Crystal record: RuGe3O8 (Immm)

RuGe3O8 was built from IrO2 (P42/mnm) by replacing 25% of the Ir by Ru in an ordered pattern, then replacing Ir by Ge.

Structure relaxed by r2SCAN in the program VASP. Also run on that structure: MS2 (VASP). Relaxed separately: PBEsol (Quantum ESPRESSO) and the machine-learned potential SevenNet-l3i5.

Computing times, on virtual CPUs of a shared Intel Xeon server
Method | k-points | One run
r2SCAN (VASP) | 8×8×8 | not given
r2SCAN (GPAW) | 8×8×8 | 10 min on 8 CPUs
PBEsol (Quantum ESPRESSO) | 8×8×8 | not given
MS2 (VASP) | 8×8×8 | not given
SevenNet-l3i5 | n/a | 1.2 s on 1 CPU
One run is the wall time to compute the 12-atom cell from scratch, at fixed geometry with those k-points, plus any analysis of its bands, orbitals and charges, which differs between methods.

The spins were started parallel, and another order may lie lower.

{"space_group": "Immm (No. 71)", "abc_angstrom": [5.911, 6.244, 6.308], "angles": [90, 90, 90], "sites": [["O", "8n", 0.2608, 0.3027, 0], ["O", "4j", 0.5, 0, 0.1906], ["O", "4i", 0, 0, 0.1918], ["Ru", "2d", 0, 0.5, 0], ["Ge", "2c", 0, 0, 0.5], ["Ge", "4e", 0.2484, 0, 0]]}

Ge has 6 O at 1.88 to 1.94 Å; Ru has 6 O at 1.95 to 1.97 Å.

Band gap (eV): r2SCAN gives 0.82, PBEsol gives 0.05, MS2 gives 0.62
Formation energy (eV/atom): r2SCAN gives −1.686, PBEsol gives −1.559, SevenNet-l3i5 gives −1.398
Spin moment per atom (μB): r2SCAN gives 0.17, PBEsol gives 0.16, MS2 gives 0.17
Volume per atom (Å³): r2SCAN gives 9.70, PBEsol gives 9.73, SevenNet-l3i5 gives 10.08
Bulk modulus (GPa): SevenNet-l3i5 gives 212
Harmonic-mean electron mass (m_e): MS2 gives 2.114
Harmonic-mean hole mass (m_e): r2SCAN gives 2.00, MS2 gives 2.06

In r2SCAN the valence edge is mainly Ru d and O p; the conduction edge is mainly Ru d.

At 0 K, SevenNet-l3i5 finds no imaginary vibration at the zone centre.